Fe3Co2Pd7 (P-4m2)

This crystal was built from Fe3Co2Ni7 (P-4m2; itself made from Ni3Fe by substitution) by replacing Ni by Pd.

Method
Structure relaxed by PBEsol in the program VASP. Relaxed separately: the machine-learned potential MACE-MPA-0.

Computing times, on virtual CPUs of a shared server
Method | k-points | One run
PBEsol (VASP) | 10×10×3 | 2.4 min on 12 CPUs
MACE-MPA-0 | n/a | under 1 s on 1 CPU
One run is the wall time to compute the 12-atom cell from scratch, at fixed geometry with those k-points, plus any analysis of its bands, orbitals and charges, which differs between methods.

The density of states is a broadened average over interpolated bands, and can be 20% or more from the value at the Fermi level itself. The spins were started parallel, and another order may lie lower.

Structure
Tetragonal, P-4m2 (No. 115), with a = 3.764 Å, c = 11.247 Å
Fe 1a (0, 0, 0), 2e (0, 0, 0.3252)
Co 2g (0, 1/2, 0.1642)
Pd 2g (1/2, 0, 0.1638), 1b (1/2, 1/2, 0), 2g (1/2, 0, 0.4995), 2f (1/2, 1/2, 0.3270)

Properties
Property | Method and value
Formation energy (eV/atom) | PBEsol gives −0.032, MACE-MPA-0 gives −0.050
Spin moment per atom (μB) | PBEsol gives 1.27
Volume per atom (Å³) | PBEsol gives 13.28, MACE-MPA-0 gives 14.11
Bulk modulus (GPa) | MACE-MPA-0 gives 176
Density of states within 0.4 eV of E_F (states/eV per atom) | PBEsol gives 0.82

It has no band gap in PBEsol, and the states at the Fermi level are mainly Pd d, Co d and Fe d.

Stability
At 0 K, MACE-MPA-0 finds no imaginary vibration in a supercell of 48 atoms.